Computed properties of SnPb2Ge2Si (Cm)

SnPb2Ge2Si was derived from SnGe4Si (Cm; itself made from Ge by substitution) by replacing 50% of the Ge by Pb in an ordered pattern.

VASP relaxed the cell in r2SCAN, with PBE PAW potentials (Si, Ge_d, Sn_d, Pb_d), a 500 eV cutoff, Gaussian smearing of 0.1 eV. That geometry also served for TASK (VASP). A copy was also relaxed with the machine-learned potential SevenNet-l3i5.

Computing times, on virtual CPUs of a shared Intel Xeon server
Method | k-points | One run
r2SCAN (VASP) | 9×7×9 | not given
r2SCAN (GPAW) | 9×7×9 | 16 min on 8 CPUs
r2SCAN+rVV10 (VASP) | 9×7×9 | not given
TASK (VASP) | 9×7×9 | not given
HSE06 (VASP) | 5×4×5 | not given
SevenNet-l3i5 | n/a | under 1 s on 1 CPU
One run is the wall time to compute the 6-atom cell from scratch, at fixed geometry with those k-points, plus any analysis of its bands, orbitals and charges, which differs between methods.

TASK is a meta-GGA for band gaps, whose exchange depends strongly on the kinetic energy density, with LDA correlation. The density of states is a broadened average over interpolated bands, and can be 20% or more from the value at the Fermi level itself.

The crystal is monoclinic (Cm). Its primitive cell in fractional coordinates:
a, b, c = 4.317, 6.293, 7.639 Å; α, β, γ = 65.23°, 106.41°, 90°
Si 0.9917 0.9985 0.9834
Ge 0.8484 0.3795 0.6969
Ge 0.4972 0.7899 0.9945
Pb 0.3442 0.6477 0.6885
Pb 0.6653 0.3613 0.3305
Sn 0.1531 0.0731 0.3062

At 0 K, SevenNet-l3i5 finds no imaginary vibration in a supercell of 24 atoms. In r2SCAN it is unstable against its elements.

Formation energy (eV/atom): r2SCAN gives 0.207, SevenNet-l3i5 gives 0.182
Volume per atom (Å³): r2SCAN gives 29.85, SevenNet-l3i5 gives 30.82
Bulk modulus (GPa): SevenNet-l3i5 gives 48
Density of states within 0.4 eV of E_F (states/eV per atom): r2SCAN gives 0.16, TASK gives 0.12

It has no band gap in r2SCAN.